Computed properties of ErNbO2 (R-3m)

This crystal was modelled from ScNbO2 (R-3m; itself made from TiC by substitution) by replacing Sc by Er.

Method
Structure relaxed by PBEsol in the program VASP. Relaxed separately: the machine-learned potential MACE-MPA-0.

Computing times, on virtual CPUs of a shared server
Method | k-points | One run
PBEsol (VASP) | 14×14×14 | 3.3 min on 6 CPUs
MACE-MPA-0 | n/a | under 1 s on 1 CPU
One run is the wall time to compute the 4-atom cell from scratch, at fixed geometry with those k-points, plus any analysis of its bands, orbitals and charges, which differs between methods.

A machine-learned potential finds that this structure, once disturbed, distorts and gains at least 65 meV per atom. The density of states is a broadened average over interpolated bands, and can be 20% or more from the value at the Fermi level itself. PBEsol often misses the gap of magnetic compounds like this one. PBEsol: The 4f electrons are frozen in the core as in Lu3+, so there are no 4f levels or moments; without U the 4f levels lie too near the Fermi level. The Fermi velocity is from interpolated bands, which at times puts it 10 to 20% too low. The spins were started parallel, and another order may lie lower.

Structure
The crystal is trigonal (R-3m). Its primitive cell in POSCAR format:
ErNbO2
1.0
1.6178 2.8021 0
-1.6178 2.8021 0
0 -1.8681 5.1842
O Er Nb
2 1 1
Direct
0.7532 0.7532 0.2596
0.2468 0.2468 0.7404
0 0 0
0.5 0.5 0.5

Properties
Formation energy (eV/atom): PBEsol gives −2.319, MACE-MPA-0 gives −2.324
Spin moment per atom (μB): PBEsol gives 0.62
Volume per atom (Å³): PBEsol gives 11.75, MACE-MPA-0 gives 12.28
Bulk modulus (GPa): MACE-MPA-0 gives 260
Density of states at E_F (states/eV per atom): PBEsol gives 1.73
Mean Fermi velocity (10⁵ m/s): PBEsol gives 1.3

It has no band gap in PBEsol, and the states at the Fermi level are mainly Er f.

Stability
At 0 K, MACE-MPA-0 finds it unstable, with imaginary vibration in a supercell of 16 atoms (down to 115i cm⁻¹).